HfPb2GeO8 (Cmmm)

This crystal was derived from HfSn2GeO8 (Cmmm; itself made from SnO2 by substitution) by replacing Sn by Pb.

How was it computed?
Our DFT code relaxed the cell in r2SCAN, with our DFT code's soft PAW datasets, plane waves to 500 eV, Gaussian smearing of 0.02 eV. That geometry also served for the hybrid HSE06 (VASP).

Computing times, on virtual CPUs of a shared AMD EPYC server
Method | k-points | One run
r2SCAN (our DFT code) | 6×6×4 | 58 s on 1 CPU
r2SCAN+rVV10 (our DFT code) | 6×6×4 | 28 s on 1 CPU
TASK (GPAW) | 6×6×4 | not given
TASK (VASP) | 6×6×4 | not given
HSE03 (our DFT code) | 3×3×3 | 39 s on 1 CPU
HSE06 (VASP) | 3×3×3 | not given
One run is the wall time to compute the 12-atom cell from scratch, at fixed geometry with those k-points, plus any analysis of its bands, orbitals and charges, which differs between methods.

Spin-orbit coupling is left out of the properties listed below, though the crystal holds Pb. For the thermal conductivity, force constants were fitted to randomly displaced supercells, with k-meshes of their own, for the phonons' Boltzmann equation with three-phonon, four-phonon and isotope scattering. The crystal is perfect, ordered and at its 0 K volume, and conduction and scattering by electrons are left out. With r2SCAN or PBEsol, half of about 90 measured crystals came within a fifth and nine in ten within a factor of 2, not counting the softest and most anharmonic, for which no value is given. Heat that tunnels between modes is added, by Wigner's formula. A random alloy can conduct several times less than an ordered one, and tens of times less if its masses differ widely. A learned potential lacks long-range dipole forces, and is typically 10 to 25% from DFT.

Where are the atoms?
data_HfPb2GeO8
_symmetry_space_group_name_H-M 'Cmmm'
_symmetry_Int_Tables_number 65
_cell_length_a 6.804
_cell_length_b 6.804
_cell_length_c 6.439
_cell_angle_alpha 90
_cell_angle_beta 90
_cell_angle_gamma 90
loop_
_atom_site_label
_atom_site_fract_x
_atom_site_fract_y
_atom_site_fract_z
O1 0.18 0 0.2676
O2 0 0.3012 0
O3 0 0.2811 0.5
Ge1 0 0 0.5
Pb1 0 0.5 0.2582
Hf1 0 0 0

What does the calculation predict?
Method | Band gap (eV) | Formation energy (eV/atom) | Volume per atom (Å³) | Mean lattice thermal conductivity at 300 K (W/(m K))
r2SCAN | 0.91 | −1.804 | 12.42 | 10.8
HSE06 | 1.95 | n/a | n/a | n/a

In r2SCAN the gap is direct; the valence edge is mainly O p; the conduction edge is mainly Pb s, O p and O s. Local-orbital WC in the program SIESTA disagrees on the band gap, giving 0.17 eV. The machine-learned potential PET-OMAD-S disagrees on the mean lattice thermal conductivity at 300 K, giving 6.8 W/(m K).

What is known of its stability?
At 0 K, r2SCAN finds no imaginary vibration at the zone centre.